NbPt2Se4Te2 (C2/m)

NbPt2Se4Te2 was derived from VPt2Se4Te2 (C2/m; itself made from PtSe2 by substitution) by replacing V by Nb.

How was it computed?
GPAW relaxed the cell in PBEsol, with GPAW's PBE PAW data sets, plane waves to 550 eV, Gaussian smearing of 0.1 eV.

Computing times, on virtual CPUs of a shared server
Method | k-points | One run
PBEsol (GPAW) | 6×6×6 | 2.5 min on 6 CPUs
rSCAN (VASP) | 6×6×6 | not given
One run is the wall time to compute the 9-atom cell from scratch, at fixed geometry with those k-points, plus any analysis of its bands, orbitals and charges, which differs between methods.

A machine-learned potential finds that this structure, once disturbed, distorts and gains at least 46 meV per atom. The density of states is a broadened average over interpolated bands, and can be 20% or more from the value at the Fermi level itself.

Where are the atoms?
The crystal is monoclinic (C2/m). Its primitive cell in extended XYZ format, in Å:
9
Lattice="-5.495 3.3696 0.0625 5.495 3.3696 0.0625 0 -0.3665 -5.5914" pbc="T T T"
Nb 0 0 0
Se 1.811 5.123 -4.116
Se 1.811 1.249 -1.35
Se -1.811 5.123 -4.116
Se -1.811 1.249 -1.35
Te 0 1.918 -3.992
Te 0 4.455 -1.474
Pt -1.896 3.37 0.062
Pt 1.896 3.37 0.062

What does the calculation predict?
Property | PBEsol
Formation energy (eV/atom) | −0.326
Volume per atom (Å³) | 22.98
Density of states at E_F (states/eV per atom) | 0.75

It has no band gap in PBEsol, and the states at the Fermi level are mainly Nb d and Pt d. Local-orbital PBE in the program CP2K has no result, as it didn't converge within the allowed steps. The machine-learned potential PET-OMat-S has no result, as it relaxes the crystal to another structure.